Relaxed structures from a DFT study of interstitial Ti in GaP (F-43m)

They can include metastable forms and reference structures, such as a clean host or a free molecule. Learned potentials proposed many of the starting structures, and made any amorphous part.

A periodic cell (Ga64P64Ti, charge -1, atomic moments summing to 0.9 μB), relaxed in r2SCAN:
129
Lattice="-10.904 0 10.904 0 10.904 10.904 -10.904 10.904 0" pbc="T T T"
Ga -0.004 0.006 0.004
Ga -2.72 0.008 2.72
Ga -5.45 2.732 2.721
Ga -8.181 5.457 2.723
Ga -2.728 5.454 2.727
Ga -10.901 8.176 2.725
Ga -8.177 10.909 2.73
P -4.09 4.092 4.09
P -6.817 6.818 4.088
P -9.539 9.545 4.088
P -12.26 12.273 4.087
Ga -5.445 0.007 5.45
Ga -10.906 5.459 5.448
Ga -8.177 2.727 5.452
Ga -2.721 2.731 5.452
Ga -5.452 5.456 5.452
Ga -8.178 8.183 5.451
Ga -10.897 10.91 5.452
P -6.814 4.092 6.815
P -9.54 6.819 6.814
P -4.089 6.818 6.817
P -12.265 9.543 6.802
P -6.815 9.546 6.816
P -14.989 12.279 6.808
P -9.533 12.273 6.808
P -12.271 14.999 6.812
Ga -8.181 0.008 8.18
Ga -10.907 2.73 8.18
Ga -5.451 2.727 8.178
Ga -8.177 5.456 8.178
Ga -2.724 5.457 8.182
Ga -10.905 8.185 8.173
Ga -5.451 8.183 8.178
Ga -16.277 8.276 8.224
Ga -13.624 10.911 8.157
Ga -8.178 10.911 8.178
Ga -2.731 10.909 8.178
Ga -10.931 13.603 8.16
Ga -10.891 19.075 8.194
Ga -8.328 16.271 8.319
P -9.538 4.092 9.54
P -12.26 6.814 9.536
P -6.813 6.818 9.541
P -9.539 9.544 9.541
P -4.088 9.545 9.541
P -17.726 12.278 9.543
P -12.278 12.257 9.545
P -6.806 12.275 9.53
P -14.994 14.997 9.542
P -12.271 17.728 9.545
P -14.956 9.576 9.578
P -9.614 14.913 9.614
Ga -8.178 2.73 10.909
Ga -10.902 5.453 10.903
Ga -5.448 5.458 10.908
Ga -13.618 8.159 10.916
Ga -8.172 8.184 10.907
Ga -16.38 10.912 10.911
Ga -10.903 10.901 10.904
Ga -5.451 10.91 10.897
Ga -13.636 13.632 10.902
Ga -8.158 13.603 10.93
Ga -10.928 16.371 10.927
Ga -13.629 19.08 10.903
Ga -8.196 19.075 10.885
P -12.267 4.094 12.267
P -15.002 6.813 12.268
P -9.535 6.814 12.262
P -17.734 9.536 12.263
P -12.266 9.537 12.27
P -6.801 9.542 12.267
P -20.446 12.273 12.273
P -14.994 12.259 12.262
P -9.542 12.256 12.279
P -4.087 12.274 12.261
P -17.722 14.998 12.264
P -12.272 14.986 12.272
P -6.811 15.001 12.268
P -14.987 17.729 12.264
P -9.544 17.728 12.27
P -12.265 20.448 12.267
Ga -10.897 2.738 13.637
Ga -16.361 8.185 13.627
Ga -10.914 8.158 13.622
Ga -13.632 10.902 13.632
Ga -8.155 10.91 13.627
Ga -16.377 13.608 13.612
Ga -10.9 13.632 13.635
Ga -19.068 16.365 13.638
Ga -13.617 16.372 13.618
Ga -16.336 19.083 13.638
P -14.937 14.928 14.94
P -12.27 6.812 15.002
P -14.995 9.544 14.994
P -9.575 9.574 14.962
P -17.731 12.277 15.007
P -12.259 12.259 14.994
P -6.806 12.278 14.992
P -20.441 15.011 14.996
P -9.54 14.997 14.994
P -17.684 17.722 14.952
P -12.263 17.73 14.988
P -14.985 20.465 14.986
Ga -16.219 16.316 16.22
Ga -8.233 8.27 16.295
Ga -13.636 19.085 16.338
Ga -13.629 8.184 16.361
Ga -16.357 10.911 16.356
Ga -10.911 10.911 16.381
Ga -13.609 13.607 16.378
Ga -19.071 13.676 16.38
Ga -21.793 16.366 16.377
P -12.266 9.537 17.733
P -15.004 12.274 17.728
P -9.542 12.279 17.726
P -12.26 14.997 17.723
P -17.735 15.068 17.732
Ti -17.717 17.736 17.72
P -14.948 17.722 17.683
P -17.718 20.526 17.72
P -20.461 17.708 17.765
Ga -16.376 13.677 19.064
Ga -13.634 16.364 19.069
P -12.273 12.273 20.447
P -14.996 15.011 20.439
P -17.77 17.708 20.447
P -20.451 20.463 20.448
Ga -13.638 13.643 21.8
Ga -16.378 16.372 21.786

A periodic cell (Ga64P64Ti, charge +1, atomic moments summing to 2.1 μB), relaxed in r2SCAN:
129
Lattice="-10.904 0 10.904 0 10.904 10.904 -10.904 10.904 0" pbc="T T T"
Ga -0.005 0.006 0.006
Ga -2.722 2.722 0.004
Ga -5.444 5.444 0.001
Ga -8.19 8.19 0.005
Ga -2.72 0.006 2.721
Ga -5.445 2.726 2.726
Ga -0.004 2.722 2.722
Ga -2.726 5.445 2.726
Ga -8.177 5.455 2.731
Ga -10.904 8.185 2.726
Ga -5.454 8.178 2.731
Ga -8.185 10.904 2.726
P -4.088 4.088 4.089
P -6.814 6.815 4.092
P -9.54 9.54 4.09
P -12.266 12.267 4.088
Ga -5.441 0.003 5.442
Ga -2.725 2.726 5.446
Ga 0.001 5.444 5.444
Ga -13.626 8.19 5.44
Ga -10.904 10.904 5.445
Ga -8.188 13.627 5.443
Ga -8.176 2.732 5.454
Ga -10.899 5.455 5.454
Ga -5.45 5.451 5.451
Ga -8.179 8.179 5.451
Ga -2.731 8.178 5.454
Ga -5.454 10.9 5.454
P -6.814 4.091 6.816
P -9.538 6.815 6.816
P -4.091 6.815 6.815
P -12.262 9.539 6.812
P -6.815 9.539 6.815
P -14.995 12.272 6.812
P -9.539 12.261 6.812
P -12.272 14.996 6.811
Ga -8.188 0.003 8.188
Ga -10.904 2.727 8.185
Ga -5.453 2.731 8.177
Ga -13.629 5.444 8.186
Ga -8.179 5.451 8.179
Ga -2.73 5.454 8.177
Ga -10.899 8.178 8.177
Ga -5.451 8.18 8.179
Ga -0.002 8.189 8.19
Ga -13.607 10.929 8.155
Ga -8.177 10.9 8.177
Ga -2.726 10.904 8.186
Ga -10.928 13.608 8.154
Ga -5.442 13.628 8.187
Ga -16.242 8.296 8.292
Ga -8.294 16.244 8.294
P -9.541 4.088 9.542
P -12.261 6.811 9.538
P -6.815 6.815 9.539
P -9.54 9.541 9.541
P -4.088 9.54 9.541
P -17.723 12.272 9.538
P -12.267 12.268 9.546
P -6.811 12.261 9.539
P -14.995 14.995 9.539
P -12.272 17.723 9.539
P -14.925 9.607 9.61
P -9.607 14.925 9.608
Ga -8.184 2.726 10.905
Ga -10.904 5.445 10.904
Ga -5.453 5.454 10.9
Ga -13.606 8.153 10.928
Ga -8.176 8.178 10.898
Ga -2.725 8.184 10.905
Ga -16.379 10.93 10.928
Ga -10.9 10.901 10.902
Ga -5.444 10.904 10.904
Ga -13.635 13.635 10.899
Ga -8.152 13.607 10.928
Ga -10.928 16.379 10.928
P -12.267 4.087 12.267
P -14.996 6.811 12.273
P -9.537 6.812 12.262
P -17.722 9.539 12.272
P -12.267 9.544 12.268
P -6.811 9.539 12.262
P -20.446 12.267 12.268
P -14.987 12.268 12.268
P -9.545 12.268 12.267
P -4.087 12.267 12.267
P -17.723 14.996 12.262
P -12.267 14.987 12.267
P -6.811 14.996 12.273
P -14.995 17.723 12.262
P -9.539 17.722 12.273
P -12.266 20.446 12.268
Ga -8.187 5.444 13.63
Ga -10.927 8.153 13.607
Ga -5.44 8.19 13.627
Ga -13.633 10.901 13.634
Ga -8.154 10.928 13.607
Ga -16.38 13.608 13.606
Ga -10.899 13.635 13.635
Ga -13.606 16.379 13.606
P -9.609 9.607 14.925
P -14.926 14.925 14.927
P -12.272 6.811 14.997
P -14.994 9.54 14.995
P -17.722 12.262 14.995
P -12.267 12.268 14.989
P -6.811 12.272 14.996
P -20.449 14.988 14.988
P -9.539 14.995 14.996
P -17.715 17.721 14.983
P -12.261 17.723 14.995
P -14.986 20.452 14.987
Ga -8.291 8.296 16.242
Ga -16.241 16.244 16.24
Ga -10.928 10.928 16.38
Ga -13.606 13.608 16.381
P -12.272 9.538 17.724
P -14.995 12.261 17.723
P -9.538 12.272 17.723
P -17.719 14.984 17.719
P -12.261 14.996 17.723
P -20.453 17.721 17.722
Ti -17.719 17.725 17.719
P -14.984 17.723 17.715
P -17.718 20.456 17.72
P -12.267 12.267 20.447
P -14.988 14.989 20.449
P -17.723 17.722 20.455
P -20.45 20.452 20.452

A periodic cell (Ga64P64Ti, charge +3, atomic moments summing to 0.7 μB), relaxed in r2SCAN:
129
Lattice="-10.904 0 10.904 0 10.904 10.904 -10.904 10.904 0" pbc="T T T"
Ga -2.728 2.726 0.012
Ga -0.091 0.087 0.09
Ga -5.384 5.4 0.069
Ga -8.181 8.191 0.17
Ga -2.724 0.007 2.727
Ga -5.439 2.726 2.723
Ga -0.009 2.724 2.729
Ga -2.725 5.436 2.726
Ga -8.164 5.438 2.755
Ga -10.901 8.175 2.752
Ga -5.438 8.165 2.758
Ga -8.179 10.903 2.753
P -4.09 4.086 4.093
P -6.814 6.812 4.099
P -9.537 9.535 4.097
P -12.262 12.258 4.093
Ga -5.363 0.086 5.359
Ga -2.722 2.725 5.442
Ga -8.17 2.75 5.448
Ga -0.076 5.391 5.373
Ga -2.754 8.167 5.444
Ga -8.182 13.602 5.449
Ga -10.896 5.457 5.46
Ga -5.452 5.45 5.455
Ga -13.603 8.175 5.453
Ga -8.176 8.175 5.462
Ga -10.9 10.897 5.455
Ga -5.459 10.896 5.461
P -6.815 4.093 6.818
P -9.538 6.814 6.818
P -4.096 6.813 6.817
P -12.258 9.535 6.818
P -6.816 9.537 6.818
P -14.983 12.27 6.836
P -9.538 12.256 6.816
P -12.268 14.985 6.83
Ga -8.179 0.148 8.176
Ga -10.906 2.749 8.184
Ga -5.447 2.749 8.173
Ga -13.601 5.437 8.191
Ga -2.75 5.442 8.169
Ga -8.177 5.46 8.178
Ga -16.184 8.189 8.174
Ga -10.894 8.175 8.179
Ga -5.461 8.176 8.178
Ga -0.156 8.191 8.178
Ga -13.602 10.903 8.175
Ga -8.177 10.894 8.178
Ga -2.751 10.904 8.183
Ga -10.906 13.603 8.173
Ga -5.44 13.6 8.189
Ga -8.176 16.176 8.179
P -9.537 4.093 9.539
P -12.256 6.812 9.541
P -6.816 6.814 9.54
P -9.537 9.537 9.539
P -4.094 9.534 9.539
P -12.265 12.265 9.548
P -6.813 12.254 9.542
P -14.992 14.99 9.548
P -14.958 9.559 9.573
P -17.697 12.285 9.561
P -9.56 14.952 9.569
P -12.289 17.694 9.556
Ga -8.182 2.749 10.908
Ga -10.9 5.45 10.902
Ga -5.458 5.456 10.897
Ga -13.598 8.165 10.917
Ga -8.178 8.176 10.894
Ga -2.749 8.177 10.904
Ga -16.343 10.912 10.916
Ga -10.895 10.897 10.896
Ga -5.452 10.897 10.903
Ga -13.627 13.629 10.904
Ga -8.165 13.599 10.914
Ga -10.908 16.344 10.912
P -12.261 4.086 12.265
P -14.978 6.827 12.281
P -9.538 6.813 12.259
P -6.815 9.534 12.26
P -17.686 9.559 12.301
P -12.263 9.55 12.267
P -20.422 12.27 12.277
P -14.987 12.272 12.272
P -9.547 12.263 12.268
P -4.089 12.258 12.265
P -17.71 14.99 12.267
P -12.268 14.989 12.27
P -6.824 14.984 12.272
P -14.992 17.707 12.266
P -9.553 17.689 12.297
P -12.273 20.416 12.276
Ga -8.186 5.442 13.604
Ga -10.911 8.166 13.601
Ga -5.449 8.177 13.605
Ga -13.629 10.904 13.63
Ga -8.171 10.904 13.603
Ga -16.355 13.629 13.631
Ga -10.903 13.63 13.629
Ga -13.629 16.354 13.63
P -12.279 6.83 14.979
P -14.992 9.55 14.996
P -9.566 9.561 14.964
P -17.71 12.264 14.994
P -12.271 12.272 14.988
P -6.833 12.273 14.982
P -20.429 14.984 14.99
P -14.989 14.989 14.99
P -9.547 14.99 14.995
P -17.702 17.693 14.969
P -12.265 17.708 14.994
P -14.983 20.416 14.986
Ga -8.175 8.191 16.197
Ga -10.914 10.914 16.344
Ga -13.63 13.63 16.357
Ga -16.347 16.344 16.351
P -12.294 9.561 17.691
P -14.99 12.263 17.712
P -9.56 12.287 17.697
P -17.69 14.952 17.699
P -12.264 14.989 17.712
P -20.44 17.669 17.722
P -14.961 17.688 17.705
P -17.677 20.441 17.703
Ti -19.084 19.083 19.078
P -12.276 12.272 20.425
P -14.988 14.985 20.436
P -17.714 17.691 20.447
P -20.461 20.442 20.483

A periodic cell (Ga27P27Ti, atomic moments summing to 1.2 μB), relaxed in r2SCAN:
55
Lattice="-8.178 0 8.178 0 8.178 8.178 -8.178 8.178 0" pbc="T T T"
Ga -5.426 2.732 2.721
Ga -2.705 5.319 2.702
Ga -8.136 5.479 2.732
Ga -10.866 8.203 2.728
Ga -5.452 8.19 2.76
P -4.069 4.072 4.095
P -6.776 6.826 4.109
P -9.498 9.559 4.093
Ga -8.143 2.738 5.455
Ga -10.857 5.479 5.455
Ga -5.41 5.462 5.455
Ga -13.581 8.207 5.461
Ga -8.131 8.205 5.455
Ga -10.867 10.915 5.456
Ga -2.756 8.231 5.553
P -6.769 4.094 6.821
P -9.473 6.822 6.811
P -4.067 6.823 6.83
P -12.214 9.555 6.833
P -6.775 9.566 6.818
P -9.519 12.317 6.787
Ga -10.824 8.184 8.133
Ga -8.122 10.991 8.126
Ga -10.876 2.731 8.169
Ga -13.615 5.471 8.153
Ga -8.132 5.46 8.185
Ga -16.314 8.203 8.188
Ga -5.416 8.2 8.174
Ga -13.579 10.919 8.192
Ga -10.866 13.657 8.184
P -9.492 4.067 9.519
P -12.225 6.76 9.53
P -6.755 6.822 9.524
P -9.416 9.608 9.504
P -4.056 9.555 9.54
P -12.222 12.287 9.546
P -6.773 12.293 9.547
P -9.5 15.014 9.547
P -14.941 9.554 9.553
Ga -8.028 8.22 10.849
Ti -10.838 8.167 10.937
Ga -16.312 10.915 10.904
Ga -10.857 10.973 10.914
Ga -13.58 13.658 10.905
P -9.534 6.797 12.222
P -14.983 12.323 12.248
P -6.77 9.56 12.278
P -9.488 12.292 12.277
P -12.223 15.015 12.275
P -12.28 9.617 12.351
Ga -8.146 5.505 13.625
Ga -13.648 11 13.654
P -9.499 9.557 15.001
P -12.221 12.297 14.998
P -14.959 15.027 14.989

A periodic cell (Ga27P27Ti, charge -1, atomic moments summing to 0.5 μB), relaxed in r2SCAN:
55
Lattice="-8.178 0 8.178 0 8.178 8.178 -8.178 8.178 0" pbc="T T T"
Ga -5.471 5.469 0.007
Ga -5.458 2.745 2.737
Ga -8.192 5.477 2.742
Ga -2.75 5.467 2.754
Ga -5.479 8.165 2.758
Ga -8.211 10.884 2.755
P -4.095 4.106 4.105
P -6.814 6.799 4.135
P -9.572 9.525 4.125
Ga -8.178 2.786 5.442
Ga -0.037 5.476 5.446
Ga -2.76 2.736 5.477
Ga -10.923 5.464 5.465
Ga -5.368 5.486 5.474
Ga -8.185 8.167 5.483
Ga -5.473 10.908 5.467
P -3.97 6.974 6.729
P -9.562 6.815 6.843
P -12.299 9.528 6.825
P -6.83 9.543 6.835
P -9.566 12.295 6.806
P -6.888 4.031 6.92
Ga -2.719 5.51 8.107
Ti -5.48 5.444 8.152
Ga -10.925 8.187 8.187
Ga -5.421 8.211 8.161
Ga -0.049 8.17 8.173
Ga -13.703 10.753 8.211
Ga -8.202 10.931 8.167
Ga -2.737 10.903 8.188
Ga -8.306 5.435 8.273
P -9.59 9.595 9.527
P -12.393 12.256 9.532
P -9.574 14.992 9.546
P -9.593 4.068 9.6
P -12.285 6.825 9.557
P -6.893 6.841 9.606
P -15.055 9.485 9.583
P -4.103 9.547 9.557
P -6.835 12.28 9.55
Ga -2.753 8.175 10.912
Ga -8.207 8.268 10.888
Ga -10.946 10.981 10.874
Ga -5.553 5.456 11.011
P -9.534 6.848 12.235
P -12.297 9.603 12.222
P -6.823 9.571 12.284
P -15.046 12.251 12.304
P -9.568 12.29 12.264
P -12.295 14.99 12.274
Ga -10.859 8.3 13.544
Ga -5.475 8.179 13.628
P -9.521 9.594 14.986
P -12.283 12.271 15.008
P -15.019 14.998 14.992

A periodic cell (Ga27P27Ti, charge +4), relaxed in HSE06:
55
Lattice="-8.178 0 8.178 0 8.178 8.178 -8.178 8.178 0" pbc="T T T"
Ga -0.103 0.104 0.104
Ga -2.657 2.658 0.093
Ga -5.456 5.472 0.2
Ga -2.648 0.102 2.648
Ga -0.094 2.655 2.658
Ga -5.454 2.757 2.76
Ga -2.758 5.446 2.762
Ga -8.164 5.463 2.767
Ga -5.473 8.163 2.769
P -4.109 4.102 4.11
P -6.816 6.809 4.114
P -9.547 9.544 4.15
Ga -5.466 0.209 5.465
Ga -8.171 2.759 5.475
Ga -2.758 2.759 5.456
Ga -10.731 5.472 5.474
Ga -5.464 5.454 5.468
Ga -0.202 5.471 5.456
Ga -8.162 8.161 5.459
Ga -2.764 8.163 5.474
Ga -5.465 10.731 5.464
P -6.821 4.101 6.822
P -4.11 6.813 6.82
P -9.526 6.856 6.864
P -6.851 9.527 6.856
P -12.248 9.575 6.86
P -9.573 12.254 6.851
Ga -5.474 2.759 8.171
Ga -8.169 5.447 8.169
Ga -2.764 5.466 8.167
Ga -10.905 8.202 8.205
Ga -5.455 8.163 8.166
Ga -8.193 10.915 8.195
P -6.865 6.858 9.527
P -4.144 9.548 9.549
P -12.259 12.253 9.535
P -9.552 4.134 9.555
P -12.245 6.855 9.586
P -14.959 9.547 9.561
P -9.557 9.569 9.551
P -6.844 12.254 9.575
P -9.551 14.947 9.556
Ga -5.473 5.473 10.727
Ga -8.207 8.208 10.899
Ga -10.914 10.915 10.915
P -9.579 6.859 12.243
P -6.861 9.575 12.248
P -12.253 9.527 12.256
P -14.995 12.267 12.292
P -9.535 12.254 12.262
P -12.283 14.983 12.29
Ti -13.642 13.642 13.643
P -9.558 9.548 14.961
P -12.286 12.265 14.998
P -14.999 14.982 15.001

A periodic cell (Ga27P27Ti, charge +3, net moment 1 μB), relaxed in HSE06:
55
Lattice="-8.178 0 8.178 0 8.178 8.178 -8.178 8.178 0" pbc="T T T"
Ga -0.098 0.098 0.096
Ga -2.686 2.701 0.067
Ga -5.472 5.48 0.173
Ga -2.662 0.098 2.658
Ga -0.076 2.695 2.675
Ga -5.453 2.748 2.754
Ga -2.752 5.45 2.755
Ga -8.17 5.465 2.756
Ga -5.474 8.17 2.756
P -4.104 4.098 4.107
P -6.821 6.814 4.109
P -9.546 9.552 4.131
Ga -5.468 0.161 5.463
Ga -8.176 2.748 5.476
Ga -2.752 2.75 5.456
Ga -10.759 5.477 5.461
Ga -5.462 5.458 5.464
Ga -0.166 5.48 5.469
Ga -8.175 8.172 5.455
Ga -2.752 8.171 5.476
Ga -5.467 10.751 5.467
P -6.823 4.1 6.824
P -4.106 6.816 6.823
P -6.845 9.52 6.849
P -12.257 9.566 6.849
P -9.57 12.255 6.846
P -9.53 6.847 6.853
Ga -5.476 2.747 8.175
Ga -8.178 5.449 8.178
Ga -2.754 5.468 8.172
Ga -10.909 8.197 8.2
Ga -5.452 8.172 8.178
Ga -8.189 10.91 8.192
P -6.852 6.847 9.534
P -4.126 9.555 9.547
P -12.261 12.253 9.533
P -9.556 4.125 9.554
P -12.254 6.846 9.578
P -14.978 9.551 9.563
P -9.556 9.562 9.551
P -6.841 12.253 9.575
P -9.554 14.964 9.559
Ga -5.462 5.475 10.761
Ga -8.203 8.202 10.904
Ga -10.915 10.911 10.917
P -9.572 6.848 12.255
P -12.26 9.523 12.264
P -6.851 9.566 12.257
P -15 12.231 12.291
P -9.531 12.255 12.265
P -12.241 14.996 12.263
Ti -13.647 13.652 13.641
P -9.561 9.553 14.981
P -12.284 12.249 15.002
P -15.027 14.998 15.044

A periodic cell (Ga27P27Ti, charge +2, net moment 2 μB), relaxed in HSE06:
55
Lattice="-8.178 0 8.178 0 8.178 8.178 -8.178 8.178 0" pbc="T T T"
Ga -2.701 2.698 0.015
Ga -5.466 5.453 0.018
Ga -8.166 8.167 0.013
Ga -5.435 2.719 2.745
Ga -2.721 5.438 2.745
Ga -8.159 5.455 2.714
Ga -10.873 8.169 2.72
Ga -5.453 8.179 2.729
Ga -8.17 10.875 2.726
P -4.078 4.077 4.102
P -6.793 6.796 4.097
P -9.537 9.533 4.101
Ga -8.179 8.151 5.411
Ga -8.162 2.697 5.48
Ga -5.435 5.438 5.459
Ga -13.639 8.169 5.484
Ga -2.703 8.181 5.476
Ga -10.899 10.897 5.458
Ga -8.172 13.631 5.488
Ga -10.78 5.556 5.569
Ga -5.611 10.782 5.63
P -6.793 4.071 6.819
P -4.071 6.796 6.818
P -12.258 9.534 6.82
P -9.534 12.246 6.824
P -9.47 6.845 6.892
P -6.879 9.428 6.904
Ga -8.168 5.375 8.191
Ga -10.95 8.152 8.182
Ga -5.384 8.152 8.201
Ga -13.634 10.875 8.187
Ga -8.17 10.921 8.193
Ga -10.867 13.632 8.185
P -6.867 6.848 9.491
P -9.461 9.43 9.485
P -9.524 14.984 9.549
P -9.539 4.07 9.564
P -12.263 6.795 9.565
P -14.986 9.527 9.55
P -4.075 9.534 9.563
P -12.238 12.241 9.557
P -6.799 12.246 9.558
Ga -5.551 5.557 10.806
Ga -10.729 10.791 10.755
Ga -8.158 8.153 10.973
P -9.54 6.796 12.287
P -6.795 9.533 12.282
P -12.258 9.584 12.283
P -14.976 12.238 12.299
Ti -12.259 12.222 12.281
P -9.529 12.242 12.265
P -12.255 14.976 12.281
P -9.524 9.527 15.012
P -12.275 12.239 14.998
P -14.987 14.983 15.011

A periodic cell (Ga27P27Ti, charge +1, net moment 3 μB), relaxed in HSE06:
55
Lattice="-8.178 0 8.178 0 8.178 8.178 -8.178 8.178 0" pbc="T T T"
Ga -2.712 2.702 0.008
Ga -8.168 8.168 0.012
Ga -5.44 2.715 2.741
Ga -2.717 5.436 2.741
Ga -10.883 8.158 2.73
Ga -5.449 8.165 2.732
Ga -8.161 10.878 2.737
P -4.078 4.074 4.102
P -6.8 6.791 4.095
P -9.537 9.529 4.099
Ga -8.167 8.161 5.421
Ga -5.44 5.436 5.463
Ga -13.628 8.157 5.475
Ga -2.709 8.165 5.471
Ga -10.895 10.894 5.463
Ga -8.161 13.619 5.477
Ga -10.787 5.553 5.573
Ga -5.552 10.781 5.576
P -6.796 4.062 6.821
P -4.07 6.79 6.824
P -12.259 9.529 6.82
P -9.533 12.254 6.824
P -9.47 6.853 6.889
P -6.857 9.463 6.884
Ga -8.167 5.383 8.191
Ga -10.938 8.161 8.191
Ga -5.395 8.161 8.192
Ga -13.622 10.878 8.195
Ga -8.167 10.925 8.192
Ga -10.88 13.62 8.195
Ga -5.454 13.621 8.187
P -6.864 6.853 9.494
P -9.475 9.463 9.501
P -9.525 14.981 9.549
P -9.536 4.063 9.563
P -12.263 6.791 9.559
P -14.982 9.523 9.554
P -4.073 9.53 9.563
P -12.251 12.252 9.552
P -6.801 12.255 9.559
Ga -5.548 5.551 10.809
Ga -10.784 10.781 10.804
Ga -8.173 13.621 10.905
Ga -8.166 8.161 10.963
P -9.533 6.79 12.288
P -12.257 9.523 12.279
P -6.796 9.53 12.286
P -14.98 12.252 12.285
Ti -12.257 12.262 12.279
P -9.532 12.254 12.275
P -12.255 14.981 12.281
Ga -8.174 10.881 13.645
P -9.531 9.524 15.006
P -12.261 12.254 15.008
P -14.987 14.981 15.011

A periodic cell (Ga27P27Ti, net moment 2 μB), relaxed in HSE06:
55
Lattice="-8.178 0 8.178 0 8.178 8.178 -8.178 8.178 0" pbc="T T T"
Ga -2.731 5.458 2.728
P -4.091 4.085 4.09
P -6.807 6.808 4.072
P -9.544 9.544 4.087
Ga -8.19 8.154 5.41
Ga -10.795 5.514 5.524
Ga -5.45 5.457 5.452
Ga -10.903 10.906 5.456
Ga -8.159 13.618 5.469
Ga -5.567 10.797 5.599
P -6.802 4.076 6.813
P -4.072 6.805 6.816
P -12.274 9.544 6.812
P -9.54 12.267 6.82
P -9.509 6.841 6.857
P -6.882 9.456 6.873
Ga -8.187 0.022 8.166
Ga -8.186 5.401 8.174
Ga -10.957 8.16 8.177
Ga -5.411 8.165 8.186
Ga -13.621 10.904 8.197
Ga -8.188 10.915 8.186
Ga -2.745 10.913 8.167
Ga -10.883 13.625 8.197
Ga -5.484 13.62 8.172
P -12.293 6.804 9.549
P -6.873 6.85 9.493
P -14.993 9.545 9.542
P -9.507 9.47 9.5
P -6.817 12.258 9.536
P -9.529 15.012 9.531
P -9.548 4.075 9.555
P -4.079 9.537 9.552
P -12.26 12.277 9.556
Ga -5.546 5.549 10.81
Ga -10.752 10.849 10.81
Ga -13.631 8.199 10.912
Ga -16.336 10.906 10.92
Ga -5.455 10.9 10.9
Ga -8.169 13.636 10.866
Ga -10.896 16.34 10.908
Ga -8.181 8.169 10.951
P -9.47 12.288 12.222
P -9.544 6.804 12.287
P -6.805 9.536 12.276
P -12.29 9.576 12.278
P -14.96 12.262 12.286
Ti -12.238 12.285 12.291
P -12.281 15 12.259
Ga -10.914 8.202 13.623
Ga -8.176 10.907 13.617
Ga -13.631 16.34 13.634
P -9.549 9.564 14.982
P -12.33 12.263 15.018
P -15.001 15.005 15.001

A periodic cell (Ga27P27Ti, charge -1, net moment 1 μB), relaxed in HSE06:
55
Lattice="-8.178 0 8.178 0 8.178 8.178 -8.178 8.178 0" pbc="T T T"
Ga -10.897 8.174 2.731
Ga -8.158 10.914 2.76
P -4.089 4.084 4.091
P -6.811 6.806 4.066
P -9.54 9.542 4.087
Ga -8.194 8.145 5.415
Ga -10.834 5.535 5.493
Ga -5.451 5.461 5.454
Ga -10.897 10.901 5.461
Ga -8.16 13.61 5.478
Ga -5.603 10.813 5.594
P -6.804 4.07 6.809
P -4.06 6.804 6.813
P -12.275 9.543 6.817
P -9.532 12.26 6.826
P -9.514 6.818 6.851
P -6.871 9.435 6.879
Ga -8.177 0.029 8.175
Ga -8.176 5.399 8.185
Ga -10.951 8.149 8.171
Ga -5.405 8.144 8.2
Ga -13.602 10.916 8.2
Ga -8.185 10.896 8.187
Ga -10.871 13.618 8.195
Ga -5.481 13.612 8.155
P -12.299 6.804 9.548
P -6.84 6.818 9.524
P -9.498 9.446 9.506
P -4.076 9.544 9.545
P -12.216 12.271 9.521
P -6.823 12.262 9.532
P -9.529 15.019 9.531
P -9.552 4.067 9.552
P -14.986 9.562 9.55
Ga -10.761 10.852 10.77
Ga -10.906 5.461 10.904
Ga -5.502 5.527 10.86
Ga -13.616 8.218 10.929
Ga -5.459 10.901 10.896
Ga -8.19 13.623 10.874
Ga -8.166 8.147 10.955
P -9.512 12.275 12.214
P -9.548 6.803 12.298
P -6.812 9.543 12.277
P -12.282 9.621 12.279
P -15.003 12.254 12.325
Ti -12.265 12.294 12.268
P -12.265 15.061 12.269
Ga -10.926 8.219 13.611
Ga -8.194 10.916 13.603
Ga -13.629 16.351 13.631
P -9.548 9.564 14.983
P -12.334 12.256 14.99
P -15.002 15.013 14.999
Ga -10.936 10.92 16.33

A periodic cell (Ga27P27Ti, charge -2), relaxed in HSE06:
55
Lattice="-8.178 0 8.178 0 8.178 8.178 -8.178 8.178 0" pbc="T T T"
Ga -8.142 10.913 2.769
P -4.089 4.083 4.092
P -6.816 6.803 4.062
P -9.539 9.541 4.084
Ga -8.177 8.159 5.418
Ga -10.851 5.538 5.515
Ga -5.458 5.46 5.458
Ga -5.54 10.826 5.543
Ga -10.894 10.899 5.464
Ga -8.15 13.604 5.468
P -6.808 4.058 6.81
P -9.508 6.827 6.849
P -4.059 6.8 6.816
P -12.275 9.54 6.817
P -9.533 12.267 6.823
P -6.843 9.48 6.855
Ga -8.186 0.024 8.173
Ga -8.173 5.401 8.185
Ga -10.94 8.158 8.181
Ga -5.408 8.156 8.187
Ga -13.593 10.91 8.211
Ga -8.177 10.915 8.181
Ga -10.886 13.604 8.206
Ga -5.471 13.613 8.156
P -12.296 6.803 9.543
P -6.835 6.825 9.523
P -14.99 9.548 9.547
P -9.502 9.479 9.515
P -4.075 9.541 9.549
P -12.236 12.286 9.531
P -6.823 12.272 9.537
P -9.534 15.013 9.533
P -9.546 4.059 9.553
Ga -10.819 10.826 10.812
Ga -10.901 5.461 10.9
Ga -5.495 5.53 10.857
Ga -13.619 8.2 10.918
Ga -5.463 10.9 10.896
Ga -8.207 13.611 10.892
Ga -10.906 16.337 10.92
Ga -8.171 8.156 10.95
P -9.542 12.3 12.228
P -9.541 6.801 12.298
P -12.277 9.535 12.256
P -6.812 9.542 12.283
P -14.996 12.289 12.3
Ti -12.268 12.291 12.269
P -12.265 15.031 12.272
Ga -10.926 8.201 13.608
Ga -8.215 10.923 13.589
Ga -13.618 16.337 13.629
P -9.557 9.557 14.979
P -12.306 12.3 15.005
P -15.005 15.013 15.002
Ga -10.943 10.921 16.327
